Crystal record: V2SbS (R3m)

This crystal was derived from Ti2SbS (R3m) by replacing Ti by V.

We optimised the atoms and lattice with plane-wave r2SCAN in our DFT code, keeping the symmetry. For comparison we relaxed it with the hybrid HSE06 (our DFT code).

Computing times, on virtual CPUs of a shared AMD EPYC server
Method | k-points | One run
r2SCAN (our DFT code) | 11×11×11 | 53 s on 1 CPU
OFR2 (VASP) | 11×11×11 | not given
r2SCAN+rVV10 (VASP) | 11×11×11 | not given
HSE06 (our DFT code) | 9×9×9 | 74 s on 4 CPUs
HSE12s+SOC (our DFT code) | 9×9×9 | 2.8 min on 16 CPUs
PBEsol+DMFT (w2dynamics) | 14×14×14 | not given
One run is the wall time to compute the 4-atom cell from scratch, at fixed geometry with those k-points, plus any analysis of its bands, orbitals and charges, which differs between methods. DMFT's k-points and times are for primitive cells, which can have fewer atoms, and one run covers its bands and all the iterations of its loop.

The formation energy's elemental references include the S8 molecule. The plasma energy is the unscreened one, from the bands' slopes on the Fermi surface, which was sampled on a fine grid of its own, and not on the k-mesh. It is not the plasmon's energy, which is shifted by transitions between bands. Among metals that have been measured, Drude fits to optical data mostly come within 10% of such values for simple and noble metals. They are up to about 40% lower for transition metals and their compounds, and lower still for strongly correlated ones. The mean over directions is a root mean square. The product ρλ of resistivity and mean free path follows from the Fermi surface alone, which was sampled on a fine grid of its own, and not on the k-mesh. It assumes one mean free path λ for all electrons, and gives neither ρ nor λ by itself. The smaller it is, the less resistivity a thin film's or wire's surfaces add. As a guide to real films it is rough: among metals that have been measured, fits to resistivity against thickness match it for some, and are larger for most, at times tenfold. The mean over directions is a harmonic one, and can be far from the value in any one direction: here the values in the basal plane and along c differ by a factor of up to 2.3. HSE06 tends to make a metal's bands too wide and its moments too large, so a GGA is often nearer to measurement.

The crystal is trigonal (R3m). Its primitive cell in extended XYZ format, in Å:
4
Lattice="1.7154 2.9711 0 -1.7154 2.9711 0 0 -1.9808 6.3762" pbc="T T T"
S 0 1.981 1.234
V 0 0 0.099
V 0 3.962 2.377
Sb 0 1.981 4.458

At 0 K, PBEsol in our DFT code finds an imaginary vibration in a supercell of 256 atoms, which may only come from too few k-points.

Property | r2SCAN | HSE06
Formation energy (eV/atom) | −0.347 | −0.293
Volume per atom (Å³) | 16.25 | 15.80
Drude plasma energy (mean over directions), in eV | 3.83 | n/a
Resistivity times mean free path, ρλ (mean over directions), in 10⁻¹⁶ Ω m² | 10.1 | n/a

It has no band gap in r2SCAN, and the states at the Fermi level are mainly V d. It has none in HSE06 or HSE12s+SOC either. Dynamical mean-field theory (PBEsol+DMFT in w2dynamics; U = 4.9 eV and J = 0.64 eV on V d; a static U of 3 eV on S p and 2 eV on Sb p) describes the paramagnet at 600 K. Such results depend on U and J, and some true Mott insulators stay metals. The paramagnet is a Fermi liquid. It has a mass enhancement of 1.8 and unscreened d moments of up to 0.9 μB.